Relaxed structures: MgSiP2

In MgSiP2, every Mg atom was replaced by Zn or Sn. Each began in the structure of MgSiP2, and the atoms and the lattice relaxed within its symmetry.

ZnSiP2 (P3m1), relaxed in PBE (VASP):
{"group": "P3m1", "cell": {"a": 3.791, "c": 6.288}, "sites": [["P", "1a", 0, 0, 0.8755], ["P", "1c", "2/3", "1/3", 0.3737], ["Si", "1c", "2/3", "1/3", 0.025], ["Zn", "1a", 0, 0, 0.4859]]}

ZnSiP2 (P3m1), relaxed in r2SCAN (VASP):
{"group": "P3m1", "cell": {"a": 3.758, "c": 6.238}, "sites": [["P", "1a", 0, 0, 0.8751], ["P", "1c", "2/3", "1/3", 0.3733], ["Si", "1c", "2/3", "1/3", 0.0251], ["Zn", "1a", 0, 0, 0.4865]]}

SnSiP2 (P3m1), relaxed in r2SCAN (VASP):
{"group": "P3m1", "cell": {"a": 3.689, "c": 9.091}, "sites": [["P", "1a", 0, 0, 0.9518], ["P", "1c", "2/3", "1/3", 0.2998], ["Si", "1c", "2/3", "1/3", 0.0539], ["Sn", "1a", 0, 0, 0.4545]]}
